Sr4MgZn3Ge4 (C2/c)

This crystal was derived from BaZnGe (P63/mmc) by replacing 25% of the Zn by Mg in an ordered pattern, then replacing Ba by Sr, then rearranging the Mg and Zn atoms into a pattern of space group C2/c.

We optimised the atoms and lattice with plane-wave r2SCAN in our DFT code, keeping the symmetry. We then ran the hybrid HSE06 (our DFT code) on the result. For comparison we relaxed it with PBEsol (our DFT code) and the machine-learned potential PET-OMat-S.

Computing times, on virtual CPUs of a shared AMD EPYC server
Method | k-points | One run
r2SCAN (our DFT code) | 4×4×4 | 2.3 min on 2 CPUs
r2SCAN (VASP) | 4×4×4 | not given
PBEsol (our DFT code) | 4×4×4 | 85 s on 2 CPUs
r2SCAN (our DFT code, second run) | 4×4×4 | 93 s on 2 CPUs
HSE06 (our DFT code) | 4×4×4 | 2 min on 16 CPUs
HISS (our DFT code) | 4×4×4 | 98 s on 16 CPUs
PET-OMat-S | n/a | under 1 s on 1 CPU
One run is the wall time to compute the 24-atom cell from scratch, at fixed geometry with those k-points, plus any analysis of its bands, orbitals and charges, which differs between methods.

HSE06 tends to make a metal's bands too wide and its moments too large, so a GGA is often nearer to measurement. The density of states is a broadened average over interpolated bands, and can be 20% or more from the value at the Fermi level itself. The k-mesh alone can make changes of about 3% in the density of states, so its trend here is hardly resolved.

{"space_group": "C2/c (No. 15)", "abc_angstrom": [8.833, 15.308, 9.963], "angles": [90, 116.31, 90], "sites": [["Mg", "4e", 0, 0.4585, 0.25], ["Zn", "8f", 0.25, 0.2077, 0.2537], ["Zn", "4e", 0, 0.0404, 0.75], ["Ge", "8f", 0.2482, 0.0435, 0.2577], ["Ge", "4e", 0, 0.2081, 0.75], ["Ge", "4e", 0, 0.2882, 0.25], ["Sr", "8f", 0.1184, 0.1262, 0.4974], ["Sr", "8f", 0.1297, 0.3707, 0.0004]]}

At 0 K, PBEsol finds no imaginary vibration at the zone centre.

Property | r2SCAN | HSE06 | PBEsol | PET-OMat-S
Formation energy (eV/atom) | −0.600 | n/a | −0.523 | −0.504
Volume per atom (Å³) | 25.16 | n/a | 24.37 | 25.77
Bulk modulus (GPa) | n/a | n/a | 47 | 38
Density of states within 0.4 eV of E_F (states/eV per atom) | 0.19 | 0.15 | 0.24 | n/a
Shear modulus (GPa) | n/a | n/a | 36 | 28
Debye temperature from elasticity (K) | n/a | n/a | 306 | 273

It has no band gap in r2SCAN. It has none in HSE06 either.